MnFe3Pt2Co2 (Amm2)

This crystal was built from MnFe3Pt2Ni2 (Amm2; itself made from Fe3Pt by substitution) by replacing Ni by Co.

Method
We optimised the atoms and lattice with plane-wave PBEsol in VASP, keeping the symmetry. We then ran LAK (VASP) on the result. For comparison we relaxed it with the machine-learned potential SevenNet-0.

Computing times, on virtual CPUs of a shared server
Method | k-points | Work | Runs | Total CPU time
PBEsol (VASP) | 9×5×5 or 11×8×8 | 4 cells of 8 to 16 atoms, relaxed | 34 | 11 h
LAK (VASP) | 9×5×5 or 11×8×8 | 4 cells of 8 to 16 atoms, fixed geometry | 22 | 8.8 h
This crystal was computed as one of a series. A total includes any relaxation, mostly from another method's geometry, and further runs for band edges, spin states, other properties or references, whose cells and meshes can differ.

The formation energy's elemental references include antiferromagnetic fcc Mn. The density of states is a broadened average over interpolated bands, and can be 20% or more from the value at the Fermi level itself. Bulk MnFe3Pt2Co2 (MnFe3Pt2Co2) was computed with parallel spins. At its relaxed geometry under PBEsol, one antiparallel start ends within 15 meV per magnetic atom, so the true order is left open. The k-mesh alone can make changes of about 3% in the density of states, so its trend here is hardly resolved.

Structure
Orthorhombic, Amm2 (No. 38), with a = 3.733 Å, b = 7.355 Å, c = 7.203 Å
Mn 2b (1/2, 0, 0.007)
Fe 4d (0, 0.234, 0.500), 2a (0, 0, 0.749)
Co 2b (1/2, 0, 0.494), 2a (0, 0, 0.247)
Pt 4e (1/2, 0.252, 0.252)

Properties
Property | Method and value
Formation energy (eV/atom) | PBEsol gives −0.047, SevenNet-0 gives −0.081
Spin moment per atom (μB) | PBEsol gives 1.90, LAK gives 2.13
Volume per atom (Å³) | PBEsol gives 12.36, SevenNet-0 gives 12.40
Density of states within 0.4 eV of E_F (states/eV per atom) | PBEsol gives 1.06, LAK gives 0.53

It has no band gap in PBEsol, and the states at the Fermi level are mainly Fe d and Co d.

Stability
At 0 K, SevenNet-0 finds a vibration that is very soft or unstable.